Relaxed structures: TaNbO5

Hydrostatic pressure was applied to TaNbO5. The atoms and the lattice relaxed at each pressure.

TaNbO5 (I4mm), at 2 GPa, relaxed in PBE (VASP):
{"group": "I4mm", "cell": {"a": 5.267, "c": 9.545}, "sites": [["Nb", "2a", 0, 0, 0.802], ["O", "2a", 0, 0, 0.0001], ["O", "8c", 0.2494, 0.2494, 0.7501], ["Ta", "2a", 0, 0, 0.1974]]}

TaNbO5 (I4mm), at 4 GPa, relaxed in PBE (VASP):
{"group": "I4mm", "cell": {"a": 5.257, "c": 9.451}, "sites": [["Nb", "2a", 0, 0, 0.8012], ["O", "2a", 0, 0, 0], ["O", "8c", 0.2493, 0.2493, 0.7501], ["Ta", "2a", 0, 0, 0.1983]]}

TaNbO5 (I4mm), at 6 GPa, relaxed in PBE (VASP):
{"group": "I4mm", "cell": {"a": 5.249, "c": 9.352}, "sites": [["Nb", "2a", 0, 0, 0.8003], ["O", "2a", 0, 0, 0], ["O", "8c", 0.2493, 0.2493, 0.7501], ["Ta", "2a", 0, 0, 0.1993]]}

TaNbO5 (I4mm), at 8 GPa, relaxed in PBE (VASP):
{"group": "I4mm", "cell": {"a": 5.244, "c": 9.249}, "sites": [["Nb", "2a", 0, 0, 0.7992], ["O", "2a", 0, 0, 0.9999], ["O", "8c", 0.2493, 0.2493, 0.7501], ["Ta", "2a", 0, 0, 0.2005]]}
